Relaxed structures: BaAgBiSe3

Films of BaAgBiSe3 with (010) faces were cut to different thicknesses. Each has the bulk's composition, and bare surfaces. Indices refer to the conventional cell of the ordered crystal (P21/m). The in-plane lattice was held at the bulk's, and all atoms relaxed.

BaAgBiSe3 (P21/m), relaxed in HSE06:
{"group": "P2_1/m", "cell": {"a": 8.83, "b": 4.315, "c": 9.511, "beta": 104.63}, "sites": [["Ag", "2e", 0.0848, 0.75, 0.0885], ["Ba", "2e", 0.1953, 0.75, 0.7487], ["Bi", "2e", 0.3264, 0.25, 0.3457], ["Se", "2e", 0.1073, 0.75, 0.3787], ["Se", "2e", 0.2401, 0.25, 0.0191], ["Se", "2e", 0.4433, 0.25, 0.6575]]}

The (010) surface of BaAgBiSe3 (P21/m), 4.3 Å film, relaxed in HSE06:
12
Lattice="9.514 -0.0285 0 -2.196 8.5473 0 0 0 15.1328" pbc="T T F"
Se 3.457 0.869 6.229
Se 2.175 4.591 6.223
Ag 0.849 0.49 6.539
Se 7.566 6.433 6.749
Ba 6.446 1.763 7.089
Bi 4.77 5.816 7.111
Bi 2.548 2.703 8.022
Ba 0.872 6.756 8.044
Se -0.248 2.085 8.384
Ag 6.469 8.029 8.594
Se 5.143 3.927 8.91
Se 3.861 7.65 8.904

The (010) surface of BaAgBiSe3 (P21/m), 4.3 Å film, relaxed in PBEsol:
12
Lattice="9.3732 0.0002 0 -2.1381 8.4149 0 0 0 15.1328" pbc="T T F"
Se 3.447 0.781 6.181
Se 2.143 4.541 6.184
Se 7.492 6.39 6.637
Ag 0.923 0.531 6.697
Ba 6.358 1.78 7.059
Bi 4.694 5.765 7.136
Bi 2.541 2.65 7.997
Ba 0.877 6.635 8.074
Ag 6.312 7.884 8.436
Se -0.257 2.025 8.496
Se 5.092 3.874 8.948
Se 3.788 7.634 8.952

The (010) surface of BaAgBiSe3 (P21/m), 4.3 Å film, relaxed in r2SCAN:
12
Lattice="9.5255 -0.0396 0 -2.2086 8.546 0 0 0 15.1328" pbc="T T F"
Se 3.48 0.811 6.206
Se 2.168 4.572 6.211
Ag 0.901 0.513 6.641
Se 7.572 6.428 6.679
Ba 6.462 1.793 7.06
Bi 4.754 5.834 7.122
Bi 2.563 2.672 8.01
Ba 0.855 6.713 8.073
Se -0.255 2.078 8.453
Ag 6.416 7.993 8.492
Se 5.149 3.935 8.922
Se 3.837 7.696 8.927

The (010) surface of BaAgBiSe3 (P21/m), 6.4 Å film, relaxed in HSE06:
18
Lattice="9.514 -0.0285 0 -2.196 8.5473 0 0 0 17.2656" pbc="T T F"
Se 6.794 7.518 6.041
Se 2.102 4.674 6.385
Ba 6.86 1.253 6.529
Se 3.582 0.714 6.626
Bi 4.521 5.517 6.683
Ag 0.99 0.929 6.964
Se -0.483 2.425 8.633
Bi 3.031 2.497 8.633
Se 5.691 3.709 8.633
Ba 0.635 6.571 8.633
Se 3.768 7.327 8.633
Ag 6.729 7.519 8.633
Ag 0.99 0.929 10.302
Se 3.582 0.714 10.64
Bi 4.521 5.517 10.582
Ba 6.86 1.253 10.736
Se 2.102 4.674 10.88
Se 6.794 7.518 11.225

The (010) surface of BaAgBiSe3 (P21/m), 6.4 Å film, relaxed in PBEsol:
18
Lattice="9.3732 0.0002 0 -2.1381 8.4149 0 0 0 17.2656" pbc="T T F"
Se 6.789 7.465 6.103
Ba 6.73 1.264 6.527
Se 2.091 4.479 6.507
Se 3.531 0.584 6.629
Bi 4.486 5.521 6.753
Ag 1.012 0.956 7.133
Se -0.543 2.466 8.633
Bi 3.065 2.486 8.633
Se 5.831 3.753 8.633
Ba 0.494 6.369 8.633
Se 3.561 7.353 8.633
Ag 6.574 7.452 8.633
Ag 1.012 0.956 10.132
Bi 4.486 5.521 10.513
Se 3.531 0.584 10.637
Ba 6.73 1.264 10.738
Se 2.091 4.479 10.759
Se 6.789 7.465 11.162

The (010) surface of BaAgBiSe3 (P21/m), 6.4 Å film, relaxed in r2SCAN:
18
Lattice="9.5255 -0.0396 0 -2.2086 8.546 0 0 0 17.2656" pbc="T T F"
Se 6.841 7.531 6.061
Se 2.1 4.623 6.39
Ba 6.855 1.246 6.518
Se 3.566 0.667 6.611
Bi 4.515 5.525 6.673
Ag 0.994 0.956 7.086
Se -0.537 2.49 8.633
Bi 3.068 2.474 8.633
Se 5.76 3.758 8.633
Ba 0.573 6.505 8.633
Se 3.733 7.339 8.633
Ag 6.734 7.485 8.633
Ag 0.994 0.956 10.18
Bi 4.515 5.525 10.593
Se 3.566 0.667 10.655
Ba 6.855 1.246 10.748
Se 2.1 4.623 10.875
Se 6.841 7.531 11.205

The (010) surface of BaAgBiSe3 (P21/m), 8.5 Å film, relaxed in HSE06:
24
Lattice="9.514 -0.0285 0 -2.196 8.5473 0 0 0 19.3983" pbc="T T F"
Se 6.49 7.6 5.791
Se 2.034 4.733 6.346
Se 3.346 0.917 6.402
Ag 0.783 0.874 6.693
Ba 6.607 1.368 6.673
Bi 4.597 5.796 6.923
Bi 2.686 2.833 8.229
Ba 0.6 6.82 8.298
Se 5.388 3.709 8.615
Ag 6.602 7.786 8.621
Se -0.428 2.107 8.794
Se 3.771 7.588 8.777
Se 3.547 0.931 10.621
Se 7.746 6.412 10.604
Ag 0.716 0.733 10.777
Se 1.93 4.809 10.783
Ba 6.718 1.699 11.1
Bi 4.632 5.686 11.169
Bi 2.721 2.723 12.475
Ba 0.711 7.15 12.725
Ag 6.535 7.645 12.706
Se 3.972 7.602 12.996
Se 5.284 3.785 13.053
Se 0.828 0.919 13.607

The (010) surface of BaAgBiSe3 (P21/m), 8.5 Å film, relaxed in PBEsol:
24
Lattice="9.3732 0.0002 0 -2.1381 8.4149 0 0 0 19.3983" pbc="T T F"
Se 6.546 7.531 5.904
Se 2.13 4.732 6.329
Se 3.327 0.906 6.364
Ba 6.523 1.374 6.729
Ag 0.822 0.935 6.88
Bi 4.651 5.751 7.045
Ba 0.591 6.745 8.244
Bi 2.689 2.816 8.252
Se 5.412 3.633 8.74
Ag 6.519 7.73 8.674
Se -0.416 2.152 8.844
Se 3.739 7.572 8.881
Se 3.496 0.843 10.517
Se 7.651 6.263 10.555
Ag 0.716 0.685 10.724
Se 1.823 4.782 10.658
Bi 4.546 5.599 11.147
Ba 6.644 1.67 11.155
Bi 2.585 2.664 12.354
Ag 6.413 7.48 12.519
Ba 0.712 7.041 12.67
Se 3.908 7.509 13.035
Se 5.105 3.683 13.069
Se 0.689 0.884 13.494

The (010) surface of BaAgBiSe3 (P21/m), 8.5 Å film, relaxed in r2SCAN:
24
Lattice="9.5255 -0.0396 0 -2.2086 8.546 0 0 0 19.3983" pbc="T T F"
Se 6.596 7.584 5.841
Se 2.088 4.744 6.309
Se 3.366 0.894 6.363
Ba 6.643 1.364 6.661
Ag 0.82 0.903 6.831
Bi 4.655 5.808 6.945
Bi 2.723 2.83 8.199
Ba 0.596 6.799 8.273
Se 5.438 3.695 8.631
Ag 6.634 7.768 8.659
Se -0.445 2.166 8.802
Se 3.795 7.611 8.801
Se 3.522 0.896 10.598
Se 7.762 6.34 10.596
Ag 0.683 0.738 10.74
Se 1.878 4.811 10.767
Ba 6.721 1.707 11.126
Bi 4.594 5.676 11.199
Bi 2.662 2.699 12.454
Ag 6.497 7.603 12.567
Ba 0.674 7.142 12.737
Se 3.951 7.612 13.035
Se 5.229 3.762 13.089
Se 0.721 0.922 13.557
